Relaxed structures: TiAg

Biaxial strain was applied to TiAg in the (001) plane. Positive strain is tensile. The atoms and the rest of the lattice relaxed, so that the only stress is the imposed one.

TiAg (P4/nmm), relaxed in PBE+rVV10L (VASP):
{"group": "P4/nmm", "origin": 2, "cell": {"a": 2.901, "c": 8.165}, "sites": [["Ag", "2c", 0.25, 0.25, 0.3715], ["Ti", "2c", 0.25, 0.25, 0.885]]}

TiAg (P4/nmm), relaxed in revPBE (SIESTA):
{"group": "P4/nmm", "origin": 2, "cell": {"a": 2.948, "c": 8.282}, "sites": [["Ag", "2c", 0.25, 0.25, 0.37], ["Ti", "2c", 0.25, 0.25, 0.8865]]}

TiAg (P4/nmm), -1.5% biaxial strain in the (001) plane, relaxed in PBEsol (our DFT code):
{"group": "P4/nmm", "origin": 2, "cell": {"a": 2.824, "c": 8.221}, "sites": [["Ag", "2c", 0.25, 0.25, 0.3726], ["Ti", "2c", 0.25, 0.25, 0.8842]]}

TiAg (P4/nmm), -1.5% biaxial strain in the (001) plane, relaxed in PBE+rVV10L (VASP):
{"group": "P4/nmm", "origin": 2, "cell": {"a": 2.857, "c": 8.307}, "sites": [["Ag", "2c", 0.25, 0.25, 0.3715], ["Ti", "2c", 0.25, 0.25, 0.8853]]}

TiAg (P4/nmm), -1.5% biaxial strain in the (001) plane, relaxed in r2SCAN (our DFT code):
{"group": "P4/nmm", "origin": 2, "cell": {"a": 2.851, "c": 8.314}, "sites": [["Ag", "2c", 0.25, 0.25, 0.3722], ["Ti", "2c", 0.25, 0.25, 0.8853]]}

TiAg (P4/nmm), -1.5% biaxial strain in the (001) plane, relaxed in revPBE (SIESTA):
{"group": "P4/nmm", "origin": 2, "cell": {"a": 2.904, "c": 8.436}, "sites": [["Ag", "2c", 0.25, 0.25, 0.37], ["Ti", "2c", 0.25, 0.25, 0.887]]}

TiAg (P4/nmm), +1.5% biaxial strain in the (001) plane, relaxed in PBEsol (our DFT code):
{"group": "P4/nmm", "origin": 2, "cell": {"a": 2.91, "c": 7.936}, "sites": [["Ag", "2c", 0.25, 0.25, 0.3728], ["Ti", "2c", 0.25, 0.25, 0.8833]]}

TiAg (P4/nmm), +1.5% biaxial strain in the (001) plane, relaxed in PBE+rVV10L (VASP):
{"group": "P4/nmm", "origin": 2, "cell": {"a": 2.944, "c": 8.029}, "sites": [["Ag", "2c", 0.25, 0.25, 0.3717], ["Ti", "2c", 0.25, 0.25, 0.8844]]}

TiAg (P4/nmm), +1.5% biaxial strain in the (001) plane, relaxed in r2SCAN (our DFT code):
{"group": "P4/nmm", "origin": 2, "cell": {"a": 2.938, "c": 8.039}, "sites": [["Ag", "2c", 0.25, 0.25, 0.3727], ["Ti", "2c", 0.25, 0.25, 0.8841]]}

TiAg (P4/nmm), +1.5% biaxial strain in the (001) plane, relaxed in revPBE (SIESTA):
{"group": "P4/nmm", "origin": 2, "cell": {"a": 2.992, "c": 8.13}, "sites": [["Ag", "2c", 0.25, 0.25, 0.37], ["Ti", "2c", 0.25, 0.25, 0.886]]}

TiAg (P4/nmm), +3% biaxial strain in the (001) plane, relaxed in PBEsol (our DFT code):
{"group": "P4/nmm", "origin": 2, "cell": {"a": 2.953, "c": 7.78}, "sites": [["Ag", "2c", 0.25, 0.25, 0.3729], ["Ti", "2c", 0.25, 0.25, 0.8825]]}

TiAg (P4/nmm), +3% biaxial strain in the (001) plane, relaxed in PBE+rVV10L (VASP):
{"group": "P4/nmm", "origin": 2, "cell": {"a": 2.988, "c": 7.879}, "sites": [["Ag", "2c", 0.25, 0.25, 0.3718], ["Ti", "2c", 0.25, 0.25, 0.8837]]}

TiAg (P4/nmm), +3% biaxial strain in the (001) plane, relaxed in r2SCAN (our DFT code):
{"group": "P4/nmm", "origin": 2, "cell": {"a": 2.982, "c": 7.892}, "sites": [["Ag", "2c", 0.25, 0.25, 0.3729], ["Ti", "2c", 0.25, 0.25, 0.8834]]}

TiAg (P4/nmm), +3% biaxial strain in the (001) plane, relaxed in revPBE (SIESTA):
{"group": "P4/nmm", "origin": 2, "cell": {"a": 3.036, "c": 7.972}, "sites": [["Ag", "2c", 0.25, 0.25, 0.37], ["Ti", "2c", 0.25, 0.25, 0.8853]]}

TiAg (P4/nmm), +3% biaxial strain in the (001) plane, other dimensions held, relaxed in PBEsol (our DFT code):
{"group": "P4/nmm", "origin": 2, "cell": {"a": 2.953, "c": 8.078}, "sites": [["Ag", "2c", 0.25, 0.25, 0.3721], ["Ti", "2c", 0.25, 0.25, 0.8844]]}

TiAg (P4/nmm), +3% biaxial strain in the (001) plane, other dimensions held, relaxed in PBE+rVV10L (VASP):
{"group": "P4/nmm", "origin": 2, "cell": {"a": 2.988, "c": 8.166}, "sites": [["Ag", "2c", 0.25, 0.25, 0.3708], ["Ti", "2c", 0.25, 0.25, 0.8856]]}

TiAg (P4/nmm), +3% biaxial strain in the (001) plane, other dimensions held, relaxed in r2SCAN (our DFT code):
{"group": "P4/nmm", "origin": 2, "cell": {"a": 2.982, "c": 8.175}, "sites": [["Ag", "2c", 0.25, 0.25, 0.3717], ["Ti", "2c", 0.25, 0.25, 0.8854]]}

TiAg (P4/nmm), +3% biaxial strain in the (001) plane, other dimensions held, relaxed in revPBE (SIESTA):
{"group": "P4/nmm", "origin": 2, "cell": {"a": 3.036, "c": 8.284}, "sites": [["Ag", "2c", 0.25, 0.25, 0.3688], ["Ti", "2c", 0.25, 0.25, 0.8876]]}
